Monoclinic Ba4Zn5Bi from first principles

This crystal was built from Ba2Zn3 (Immm) by replacing 16.7% of the Zn by Bi in an ordered pattern.

Method
The geometry is from PBEsol (420 eV cutoff) under symmetry constraints. Values from the hybrid HSE06, the machine-learned potential PET-MAD-S 1.6 and r2SCAN follow a separate relaxation.

Computing times, on virtual CPUs of a shared AMD EPYC server
Method | k-points | One run
PBEsol | 5×5×4 | 60 s on 1 CPU
r2SCAN | 5×5×4 | 59 s on 1 CPU
HSE06 | 5×5×4 | 81 s on 6 CPUs
PET-MAD-S 1.6 | n/a | under 1 s on 1 CPU
One run is the wall time to compute the 10-atom cell from scratch, at fixed geometry with those k-points, plus any analysis of its bands, orbitals and charges, which differs between methods.

HSE06 tends to make a metal's bands too wide and its moments too large, so a GGA is often nearer to measurement. The density of states is a broadened average over interpolated bands, and can be 20% or more from the value at the Fermi level itself.

Structure
The crystal is monoclinic (C2/m). Its primitive cell in POSCAR format:
Ba4Zn5Bi
1.0
-2.3002 3.107 5.1144
2.3002 -3.107 5.1144
4.5858 6.2038 0
Bi Zn Ba
1 5 4
Direct
0.75 0.25 0.25
0.25 0.75 0.75
0.1517 0.8483 0.1032
0.5952 0.4048 0.6448
0.3483 0.6517 0.3968
0.9048 0.0952 0.8552
0.318 0.2989 0.0038
0.7989 0.818 0.4962
0.7011 0.682 0.0038
0.182 0.2011 0.4962

Stability
At 0 K, PBEsol finds no imaginary vibration at the zone centre, though PET-MAD-S 1.6 finds it unstable, with imaginary vibration in a supercell of 80 atoms (down to 34i cm⁻¹).

Properties
Property | PBEsol | HSE06 | PET-MAD-S 1.6 | r2SCAN
Formation energy (eV/atom) | −0.266 | −0.288 | −0.342 | −0.310
Volume per atom (Å³) | 29.17 | 31.82 | 31.11 | 31.28
Bulk modulus (GPa) | 25 | n/a | 27 | 27
Density of states within 0.4 eV of E_F (states/eV per atom) | 0.72 | 0.62 | n/a | 0.69
Shear modulus (GPa) | 13 | n/a | 11 | 12
Debye temperature from elasticity (K) | 155 | n/a | 147 | 155

It has no band gap in PBEsol, and the states at the Fermi level are mainly Ba d and Zn p. It has none in HSE06 either.